Na3WMo2O6 (C2/m)

The starting structure is that of NaMoO2 (R-3m), with 1/3 of the Mo replaced by W in one ordered arrangement.

We optimised the atoms and lattice with plane-wave PBE, keeping the symmetry.

Computing times, on virtual CPUs of a shared Intel Xeon (Granite Rapids) server
Method | k-points | One run
PBE | 10×10×4 | 70 s on 2 CPUs
r2SCAN+D3(BJ)-ATM | 10×10×4 | 3.8 min on 1 CPU
One run is the wall time to compute the 12-atom cell from scratch, at fixed geometry with those k-points, plus any analysis of its bands, orbitals and charges, which differs between methods.

Formation energy (eV/atom): PBE gives −1.600
Volume per atom (Å³): PBE gives 10.71
Bulk modulus (GPa): PBE gives 149
Shear modulus (GPa): PBE gives 90
Highest TO phonon at Γ (cm⁻¹): PBE gives 626

It has no band gap in PBE. The machine-learned potential SevenNet-l3i5 has no result, as it relaxes the parent to another structure.

At 0 K, PBE finds no imaginary vibration at the zone centre.

The crystal is monoclinic (C2/m). Its primitive cell in POSCAR format:
Na3WMo2O6
1.0
6.009 -1.4183 -0.1652
6.009 1.4183 -0.1652
-4.5907 0 7.667
O Na Mo W
6 3 2 1
Direct
0.6574 0.6574 0.0758
0.0018 0.0018 0.2435
0.3123 0.3123 0.4234
0.6877 0.6877 0.5766
0.9982 0.9982 0.7565
0.3426 0.3426 0.9242
0.3293 0.3293 0.1688
0 0 0.5
0.6707 0.6707 0.8312
0.6532 0.6532 0.3115
0.3468 0.3468 0.6885
0 0 0

Mo has 6 O at 2.12 to 2.17 Å; W has 6 O at 2.16 Å.